FeNbVO6 (P1)

FeNbVO6 was built from CuV2O6 (P-1) by replacing 50% of the V by Nb in an ordered pattern, then replacing Cu by Fe.

Method
Our DFT code relaxed the cell in PBEsol, with our DFT code's soft PAW datasets, plane waves to 420 eV, Gaussian smearing of 0.1 eV. A copy was also relaxed with BEEF-vdW (VASP).

Computing times, on virtual CPUs of a shared Intel Xeon server
Method | k-points | One run
PBEsol (our DFT code) | 9×7×5 | 4 min on 6 CPUs
BEEF-vdW (VASP) | 9×7×5 | not given
PBEsol+DMFT (w2dynamics) | 10×8×6 | not given
One run is the wall time to compute the 9-atom cell from scratch, at fixed geometry with those k-points, plus any analysis of its bands, orbitals and charges, which differs between methods. DMFT's k-points and times are for primitive cells, which can have fewer atoms, and one run covers its bands and all the iterations of its loop.

The cell's proportions changed by 28% as it relaxed. BEEF-vdW is a GGA with nonlocal correlation for dispersion forces, fitted with surface chemistry in mind. BEEF-vdW typically makes a semiconductor's gap 0.9 eV too narrow. Bulk FeNbVO6 was computed with parallel spins. At its relaxed geometry under PBEsol, the lower of two antiparallel starts ends within 15 meV per magnetic atom, so the true order is left open.

Structure
data_FeNbVO6
_symmetry_space_group_name_H-M 'P1'
_symmetry_Int_Tables_number 1
_cell_length_a 3.732
_cell_length_b 5.113
_cell_length_c 6.258
_cell_angle_alpha 70.15
_cell_angle_beta 89.51
_cell_angle_gamma 69.22
loop_
_atom_site_label
_atom_site_fract_x
_atom_site_fract_y
_atom_site_fract_z
O1 0.0125 0.9868 0.7179
O2 0.9905 0.0373 0.2828
O3 0.364 0.327 0.904
O4 0.7186 0.6525 0.1119
O5 0.3273 0.3805 0.4242
O6 0.7063 0.6214 0.5558
Nb1 0.195 0.6443 0.6365
V1 0.843 0.3545 0.3604
Fe1 0.8427 0.9957 0.0064

Stability
At 0 K, PBEsol finds no imaginary vibration at the zone centre. The machine-learned potential SevenNet-l3i5 relaxes the crystal into a higher symmetry, or very nearly so.

Properties
Band gap (eV): PBEsol gives 0.00, BEEF-vdW gives 0.20
Formation energy (eV/atom): PBEsol gives −2.166, BEEF-vdW gives −2.199
Spin moment per atom (μB): PBEsol gives 0.44, BEEF-vdW gives 0.44
Volume per atom (Å³): PBEsol gives 11.57, BEEF-vdW gives 12.51

It has no band gap in PBEsol, and the states at the Fermi level are mainly Fe d and V d. The hybrid HSE06 in our DFT code has no result, as its electronic state failed the program's own checks. Dynamical mean-field theory (PBEsol+DMFT in w2dynamics; U = 7.2 eV and J = 0.82 eV on Fe d; U = 5.8 eV and J = 0.64 eV on V d; a static U of 8 eV on O p) describes the paramagnet at 600 K. Such results depend on U and J, and a gap is typically 0.6 eV off. The paramagnet is an insulator, whose states are 89% V and Fe d just below the gap and 82% just above. It has a gap of about 0.9 eV and unscreened d moments of up to 3.7 μB.